Relaxed structures: RhCo

Films of RhCo were cut with (10-10) or (11-20) faces. Each has the bulk's composition, and bare surfaces. Indices refer to the conventional cell of the ordered crystal (P-3m1). On the cubic axes of the simpler crystal in which Co and Rh aren't told apart, (10-10) is of the type {211} and (11-20) is of the type {110}. The in-plane lattice was held at the bulk's, and all atoms relaxed.

RhCo (P-3m1), spin-polarized, relaxed in r2SCAN:
{"group": "P-3m1", "cell": {"a": 2.623, "c": 12.61}, "sites": [["Co", "1a", 0, 0, 0], ["Co", "2d", "1/3", "2/3", 0.1559], ["Rh", "1b", 0, 0, 0.5], ["Rh", "2d", "1/3", "2/3", 0.6784]]}

The (10-10) surface of RhCo (P-3m1), 11.3 Å film, spin-polarized, relaxed in r2SCAN:
30
Lattice="2.6228 0 0 0 12.6097 0 0 0 23.528" pbc="T T F"
Rh 0 8.458 6.47
Co 0 1.762 6.903
Rh 1.311 6.251 7.164
Co 1.311 12.516 7.593
Rh 0 4.021 7.87
Co 0 10.558 8.091
Rh 1.311 8.508 8.706
Co 1.311 1.959 8.909
Rh 0 6.269 9.468
Co 0 12.598 9.638
Rh 1.311 4.068 10.209
Co 1.311 10.602 10.234
Rh 0 8.521 11.004
Co 0 1.982 11.088
Co 1.311 0 11.764
Rh 1.311 6.305 11.764
Co 0 10.628 12.44
Rh 0 4.089 12.524
Co 1.311 2.008 13.294
Rh 1.311 8.541 13.319
Co 0 0.012 13.89
Rh 0 6.341 14.06
Co 1.311 10.651 14.619
Rh 1.311 4.102 14.822
Co 0 2.052 15.437
Rh 0 8.588 15.658
Co 1.311 0.094 15.935
Rh 1.311 6.359 16.364
Co 0 10.848 16.625
Rh 0 4.151 17.058

The (10-10) surface of RhCo (P-3m1), 11.3 Å film, spin-polarized, relaxed in PBEsol:
30
Lattice="2.604 0 0 0 12.4409 0 0 0 23.528" pbc="T T F"
Rh 0 8.36 6.515
Co 0 1.786 6.906
Rh 1.302 6.19 7.19
Co 1.302 12.368 7.618
Rh 0 4.006 7.89
Co 0 10.449 8.165
Rh 1.302 8.395 8.732
Co 1.302 1.915 8.902
Rh 0 6.188 9.474
Co 0 12.428 9.654
Rh 1.302 4.01 10.217
Co 1.302 10.464 10.27
Rh 0 8.402 11.015
Co 0 1.95 11.084
Co 1.302 0 11.764
Rh 1.302 6.22 11.764
Co 0 10.491 12.444
Rh 0 4.038 12.513
Co 1.302 1.976 13.258
Rh 1.302 8.431 13.312
Co 0 0.013 13.874
Rh 0 6.253 14.054
Co 1.302 10.526 14.626
Rh 1.302 4.046 14.796
Co 0 1.992 15.363
Rh 0 8.435 15.638
Co 1.302 0.073 15.91
Rh 1.302 6.251 16.338
Co 0 10.654 16.622
Rh 0 4.081 17.013

The (11-20) surface of RhCo (P-3m1), 7.8 Å film, spin-polarized, relaxed in r2SCAN:
36
Lattice="12.6097 0 0 0 4.5429 0 0 0 19.5125" pbc="T T F"
Rh 4.035 0.712 6.494
Rh 6.305 2.271 6.476
Rh 8.575 3.831 6.494
Co 10.667 0.755 6.82
Co 1.943 3.787 6.82
Co 0 2.271 6.896
Rh 6.305 0 7.676
Rh 8.521 1.55 7.716
Rh 4.089 2.993 7.716
Co 2.016 1.5 7.82
Co 10.594 3.043 7.82
Co 0 0 7.902
Rh 4.099 0.709 9.079
Rh 6.305 2.271 9.075
Rh 8.511 3.834 9.079
Co 10.603 0.813 9.169
Co 0 2.271 9.189
Co 2.006 3.73 9.169
Co 0 0 10.323
Co 2.006 1.459 10.343
Co 10.603 3.084 10.343
Rh 6.305 0 10.437
Rh 8.511 1.563 10.434
Rh 4.099 2.98 10.434
Co 0 2.271 11.61
Co 10.594 0.772 11.692
Co 2.016 3.771 11.692
Rh 4.089 0.721 11.797
Rh 6.305 2.271 11.837
Rh 8.521 3.822 11.797
Co 0 0 12.617
Co 1.943 1.516 12.693
Co 10.667 3.027 12.693
Rh 6.305 0 13.036
Rh 8.575 1.56 13.019
Rh 4.035 2.983 13.019

The (11-20) surface of RhCo (P-3m1), 7.8 Å film, spin-polarized, relaxed in PBEsol:
36
Lattice="12.4409 0 0 0 4.5102 0 0 0 19.5125" pbc="T T F"
Rh 4.014 0.725 6.528
Rh 6.22 2.255 6.501
Rh 8.427 3.786 6.528
Co 10.525 0.744 6.821
Co 1.916 3.767 6.821
Co 0 2.255 6.862
Rh 6.22 0 7.733
Co 1.957 1.498 7.833
Rh 8.423 1.532 7.759
Rh 4.018 2.978 7.759
Co 10.484 3.012 7.833
Co 0 0 7.891
Rh 4.04 0.715 9.069
Rh 6.22 2.255 9.064
Rh 8.401 3.795 9.069
Co 10.478 0.795 9.159
Co 0 2.255 9.167
Co 1.963 3.715 9.159
Co 0 0 10.345
Rh 6.22 0 10.449
Co 1.963 1.46 10.354
Rh 8.401 1.54 10.443
Rh 4.04 2.97 10.443
Co 10.478 3.051 10.354
Co 0 2.255 11.622
Co 10.484 0.757 11.68
Co 1.957 3.753 11.68
Rh 4.018 0.723 11.754
Rh 6.22 2.255 11.78
Rh 8.423 3.787 11.754
Co 0 0 12.65
Co 1.916 1.511 12.691
Co 10.525 2.999 12.691
Rh 6.22 0 13.011
Rh 8.427 1.531 12.985
Rh 4.014 2.98 12.985
